CsZnCdBO3Cl2 (R3)

CsZnCdBO3Cl2 was built from CsZn2BO3Cl2 (R32) by replacing 50% of the Zn by Cd in an ordered pattern.

How was it computed?
We optimised the atoms and lattice with plane-wave PBEsol in Quantum ESPRESSO, keeping the symmetry. We then ran the hybrid HSE06 (Quantum ESPRESSO) on the result. For comparison we relaxed it with the machine-learned potential SevenNet-l3i5.

Computing times, on virtual CPUs of a shared Intel Xeon server
Method | k-points | One run
PBEsol (Quantum ESPRESSO) | 6×6×6 | 3.1 min on 4 CPUs
r2SCAN (VASP) | 6×6×6 | not given
mBEEF (VASP) | 6×6×6 | not given
HSE06 (Quantum ESPRESSO) | 3×3×3 | 13 min on 16 CPUs
r2SCANh (VASP) | 3×3×3 | not given
SevenNet-l3i5 | n/a | under 1 s on 1 CPU
One run is the wall time to compute the 9-atom cell from scratch, at fixed geometry with those k-points, plus any analysis of its bands, orbitals and charges, which differs between methods. Semilocal runs correct the energies, forces and stresses of r2SCANh (VASP) for a coarse k-mesh, and a single run's time leaves them out.

Where are the atoms?
The crystal is trigonal (R3). Its primitive cell in POSCAR format:
CsZnCdBO3Cl2
1.0
5.1378 0 0
-2.5689 -4.4494 0
0 2.9663 -9.5974
B O Cl Cd Zn Cs
1 3 2 1 1 1
Direct
0.503 0.006 0.509
0.7841 0.0331 0.5069
0.249 0.7228 0.5069
0.4738 0.2579 0.5069
0.7213 0.4426 0.1639
0.2723 0.5445 0.8168
0.8061 0.6122 0.4183
0.1942 0.3885 0.5827
0.9962 0.9924 0.9887

What is known of its stability?
At 0 K, PBEsol finds no imaginary vibration at the zone centre.

What does the calculation predict?
Band gap (eV): PBEsol gives 3.17, HSE06 gives 4.75
Formation energy (eV/atom): PBEsol gives −1.798, SevenNet-l3i5 gives −1.798
Volume per atom (Å³): PBEsol gives 24.38, SevenNet-l3i5 gives 26.23
Bulk modulus (GPa): PBEsol gives 30, SevenNet-l3i5 gives 24
Shear modulus (GPa): PBEsol gives 10, SevenNet-l3i5 gives 10
Debye temperature from elasticity (K): PBEsol gives 203, SevenNet-l3i5 gives 200

In PBEsol the gap is indirect; the valence edge is mainly O p.